Relaxed structures: MnCu7Sb4

A uniaxial stress strained MnCu7Sb4 along [001]. Positive strain is tensile. Indices refer to the conventional cell of the ordered crystal (Amm2). On the tetragonal axes of the simpler crystal in which Mn and Cu aren't told apart, [001] is of the type <001>. The atoms and the rest of the lattice relaxed, so that the only stress is the imposed one.

MnCu7Sb4 (Amm2), -2% uniaxial strain along [001], spin-polarized, relaxed in PBE (VASP):
{"group": "Amm2", "cell": {"a": 4.065, "b": 8.117, "c": 12.173}, "sites": [["Cu", "2a", 0, 0, 0.3842], ["Cu", "2a", 0, 0, 0.882], ["Cu", "2b", 0.5, 0, 0.2518], ["Cu", "4d", 0, 0.2481, 0.2496], ["Cu", "4e", 0.5, 0.2463, 0.117], ["Mn", "2b", 0.5, 0, 0.7492], ["Sb", "2a", 0, 0, 0.0996], ["Sb", "2a", 0, 0, 0.6006], ["Sb", "4e", 0.5, 0.2461, 0.8996]]}

MnCu7Sb4 (Amm2), -1% uniaxial strain along [001], spin-polarized, relaxed in PBE (VASP):
{"group": "Amm2", "cell": {"a": 4.049, "b": 8.083, "c": 12.297}, "sites": [["Cu", "2a", 0, 0, 0.3851], ["Cu", "2a", 0, 0, 0.882], ["Cu", "2b", 0.5, 0, 0.2517], ["Cu", "4d", 0, 0.2471, 0.2496], ["Cu", "4e", 0.5, 0.2462, 0.1166], ["Mn", "2b", 0.5, 0, 0.7493], ["Sb", "2a", 0, 0, 0.0988], ["Sb", "2a", 0, 0, 0.6008], ["Sb", "4e", 0.5, 0.2463, 0.8999]]}

MnCu7Sb4 (Amm2), +1% uniaxial strain along [001], spin-polarized, relaxed in PBE (VASP):
{"group": "Amm2", "cell": {"a": 4.019, "b": 8.016, "c": 12.545}, "sites": [["Cu", "2a", 0, 0, 0.3867], ["Cu", "2a", 0, 0, 0.8816], ["Cu", "2b", 0.5, 0, 0.2519], ["Cu", "4d", 0, 0.245, 0.2496], ["Cu", "4e", 0.5, 0.2458, 0.1162], ["Mn", "2b", 0.5, 0, 0.7493], ["Sb", "2a", 0, 0, 0.0972], ["Sb", "2a", 0, 0, 0.6012], ["Sb", "4e", 0.5, 0.2467, 0.9004]]}

MnCu7Sb4 (Amm2), +2% uniaxial strain along [001], spin-polarized, relaxed in PBE (VASP):
{"group": "Amm2", "cell": {"a": 4.006, "b": 7.984, "c": 12.669}, "sites": [["Cu", "2a", 0, 0, 0.3872], ["Cu", "2a", 0, 0, 0.8812], ["Cu", "2b", 0.5, 0, 0.2519], ["Cu", "4d", 0, 0.244, 0.2496], ["Cu", "4e", 0.5, 0.2455, 0.1162], ["Mn", "2b", 0.5, 0, 0.7493], ["Sb", "2a", 0, 0, 0.0964], ["Sb", "2a", 0, 0, 0.6014], ["Sb", "4e", 0.5, 0.2468, 0.9006]]}

MnCu7Sb4 (Amm2), +2% uniaxial strain along [001], other dimensions held, spin-polarized, relaxed in PBE (VASP):
{"group": "Amm2", "cell": {"a": 4.033, "b": 8.049, "c": 12.669}, "sites": [["Cu", "2a", 0, 0, 0.3864], ["Cu", "2a", 0, 0, 0.8812], ["Cu", "2b", 0.5, 0, 0.2519], ["Cu", "4d", 0, 0.2447, 0.2495], ["Cu", "4e", 0.5, 0.2455, 0.1166], ["Mn", "2b", 0.5, 0, 0.7493], ["Sb", "2a", 0, 0, 0.0974], ["Sb", "2a", 0, 0, 0.6016], ["Sb", "4e", 0.5, 0.2466, 0.9]]}
